Relaxed structures: ScGeSe

Films of ScGeSe with (100) faces were cut to different thicknesses. Each has the bulk's composition, and bare surfaces. Indices refer to the conventional cell of the ordered crystal (P4/nmm). The in-plane lattice was held at the bulk's, and all atoms relaxed.

ScGeSe (P4/nmm), relaxed in r2SCAN+rVV10:
{"group": "P4/nmm", "origin": 2, "cell": {"a": 3.684, "c": 8.57}, "sites": [["Ge", "2a", 0.25, 0.75, 0], ["Sc", "2c", 0.25, 0.25, 0.7184], ["Se", "2c", 0.25, 0.25, 0.3771]]}

The (100) surface of ScGeSe (P4/nmm), 5.5 Å film, relaxed in r2SCAN:
9
Lattice="3.6941 0 0 0 8.6254 0 0 0 16.6692" pbc="T T F"
Se 1.847 5.238 6.3
Sc 1.847 2.698 6.612
Ge 0 0.297 6.752
Se 0 3.199 8.335
Sc 0 5.838 8.335
Ge 1.847 8.168 8.335
Ge 0 0.297 9.917
Sc 1.847 2.698 10.057
Se 1.847 5.238 10.369

The (100) surface of ScGeSe (P4/nmm), 5.5 Å film, relaxed in PBEsol:
9
Lattice="3.6692 0 0 0 8.405 0 0 0 16.6692" pbc="T T F"
Se 1.835 5.14 6.319
Sc 1.835 2.608 6.619
Ge 0 0.259 6.715
Se 0 3.107 8.335
Sc 0 5.73 8.335
Ge 1.835 7.959 8.335
Ge 0 0.259 9.955
Sc 1.835 2.608 10.05
Se 1.835 5.14 10.351

The (100) surface of ScGeSe (P4/nmm), 5.5 Å film, relaxed in r2SCAN+rVV10:
9
Lattice="3.6834 0 0 0 8.5712 0 0 0 16.6692" pbc="T T F"
Se 1.842 5.215 6.301
Sc 1.842 2.674 6.61
Ge 0 0.281 6.74
Se 0 3.179 8.335
Sc 0 5.816 8.335
Ge 1.842 8.124 8.335
Ge 0 0.281 9.929
Sc 1.842 2.674 10.059
Se 1.842 5.215 10.368

The (100) surface of ScGeSe (P4/nmm), 7.3 Å film, relaxed in r2SCAN:
12
Lattice="3.6941 0 0 0 8.6254 0 0 0 18.5038" pbc="T T F"
Se 1.847 4.048 5.923
Ge 0 0.198 6.144
Ge 1.847 7.46 6.759
Sc 1.847 1.901 7.312
Sc 0 5.264 7.404
Se 0 2.841 8.993
Se 1.847 5.785 9.511
Sc 1.847 3.361 11.1
Sc 0 6.724 11.192
Ge 0 1.165 11.745
Ge 1.847 8.427 12.36
Se 0 4.577 12.581

The (100) surface of ScGeSe (P4/nmm), 7.3 Å film, relaxed in PBEsol:
12
Lattice="3.6692 0 0 0 8.405 0 0 0 18.5038" pbc="T T F"
Se 1.835 3.897 5.932
Ge 0 0.186 6.135
Ge 1.835 7.217 6.799
Sc 1.835 1.823 7.382
Sc 0 5.113 7.416
Se 0 2.756 9.033
Se 1.835 5.649 9.471
Sc 1.835 3.292 11.088
Sc 0 6.582 11.121
Ge 0 1.188 11.705
Ge 1.835 8.219 12.369
Se 0 4.508 12.572

The (100) surface of ScGeSe (P4/nmm), 7.3 Å film, relaxed in r2SCAN+rVV10:
12
Lattice="3.6834 0 0 0 8.5712 0 0 0 18.5038" pbc="T T F"
Se 1.842 4.005 5.925
Ge 0 0.188 6.148
Ge 1.842 7.397 6.77
Sc 1.842 1.875 7.331
Sc 0 5.226 7.404
Se 0 2.818 9.004
Se 1.842 5.753 9.5
Sc 1.842 3.345 11.1
Sc 0 6.696 11.173
Ge 0 1.174 11.734
Ge 1.842 8.384 12.356
Se 0 4.566 12.579

The (100) surface of ScGeSe (P4/nmm), 9.2 Å film, relaxed in r2SCAN:
15
Lattice="3.6941 0 0 0 8.6254 0 0 0 20.3384" pbc="T T F"
Se 1.847 5.291 6.248
Ge 0 0.522 6.698
Sc 1.847 2.762 6.685
Sc 0 6.017 8.161
Ge 1.847 8.361 8.17
Se 0 3.156 8.444
Sc 1.847 2.144 10.169
Se 1.847 5.278 10.169
Ge 0 8.53 10.169
Se 0 3.156 11.894
Sc 0 6.017 12.177
Ge 1.847 8.361 12.168
Ge 0 0.522 13.64
Sc 1.847 2.762 13.653
Se 1.847 5.291 14.091

The (100) surface of ScGeSe (P4/nmm), 9.2 Å film, relaxed in PBEsol:
15
Lattice="3.6692 0 0 0 8.405 0 0 0 20.3384" pbc="T T F"
Se 1.835 5.209 6.262
Ge 0 0.486 6.704
Sc 1.835 2.695 6.696
Sc 0 5.881 8.17
Ge 1.835 8.137 8.227
Se 0 3.064 8.453
Sc 1.835 2.096 10.169
Se 1.835 5.102 10.169
Ge 0 8.291 10.169
Se 0 3.064 11.885
Ge 1.835 8.137 12.112
Sc 0 5.881 12.169
Ge 0 0.486 13.635
Sc 1.835 2.695 13.642
Se 1.835 5.209 14.076

The (100) surface of ScGeSe (P4/nmm), 9.2 Å film, relaxed in r2SCAN+rVV10:
15
Lattice="3.6834 0 0 0 8.5712 0 0 0 20.3384" pbc="T T F"
Se 1.842 5.256 6.252
Ge 0 0.473 6.683
Sc 1.842 2.722 6.692
Sc 0 5.988 8.157
Ge 1.842 8.318 8.183
Se 0 3.153 8.446
Sc 1.842 2.171 10.169
Se 1.842 5.252 10.169
Ge 0 8.501 10.169
Se 0 3.153 11.893
Sc 0 5.988 12.182
Ge 1.842 8.318 12.156
Sc 1.842 2.722 13.647
Ge 0 0.473 13.655
Se 1.842 5.256 14.087

The (100) surface of ScGeSe (P4/nmm), 11.0 Å film, relaxed in r2SCAN:
18
Lattice="3.6941 0 0 0 8.6254 0 0 0 22.173" pbc="T T F"
Se 1.847 5.351 6.118
Ge 0 0.644 6.69
Sc 1.847 2.869 6.703
Sc 0 6.079 8.017
Ge 1.847 8.391 8.138
Se 0 3.23 8.475
Se 1.847 5.388 10.021
Ge 0 0.089 10.12
Sc 1.847 2.349 10.402
Sc 0 6.276 11.771
Ge 1.847 8.537 12.053
Se 0 3.237 12.152
Se 1.847 5.395 13.698
Ge 0 0.234 14.035
Sc 1.847 2.547 14.156
Sc 0 5.756 15.47
Ge 1.847 7.981 15.483
Se 0 3.275 16.055

The (100) surface of ScGeSe (P4/nmm), 11.0 Å film, relaxed in PBEsol:
18
Lattice="3.6692 0 0 0 8.405 0 0 0 22.173" pbc="T T F"
Se 1.835 5.33 6.155
Ge 0 0.671 6.71
Sc 1.835 2.865 6.715
Sc 0 5.987 8.073
Ge 1.835 8.216 8.206
Se 0 3.173 8.493
Se 1.835 5.241 10.036
Ge 0 0.09 10.132
Sc 1.835 2.307 10.368
Sc 0 6.098 11.805
Ge 1.835 8.315 12.041
Se 0 3.163 12.137
Se 1.835 5.232 13.68
Ge 0 0.189 13.967
Sc 1.835 2.418 14.1
Sc 0 5.54 15.458
Ge 1.835 7.734 15.463
Se 0 3.075 16.018

The (100) surface of ScGeSe (P4/nmm), 11.0 Å film, relaxed in r2SCAN+rVV10:
18
Lattice="3.6834 0 0 0 8.5712 0 0 0 22.173" pbc="T T F"
Se 1.842 5.337 6.129
Ge 0 0.629 6.693
Sc 1.842 2.854 6.704
Sc 0 6.056 8.031
Ge 1.842 8.35 8.16
Se 0 3.218 8.477
Se 1.842 5.351 10.028
Ge 0 0.089 10.123
Sc 1.842 2.341 10.392
Sc 0 6.23 11.781
Ge 1.842 8.482 12.05
Se 0 3.22 12.145
Se 1.842 5.354 13.696
Ge 0 0.221 14.013
Sc 1.842 2.515 14.142
Sc 0 5.717 15.469
Ge 1.842 7.942 15.48
Se 0 3.234 16.044
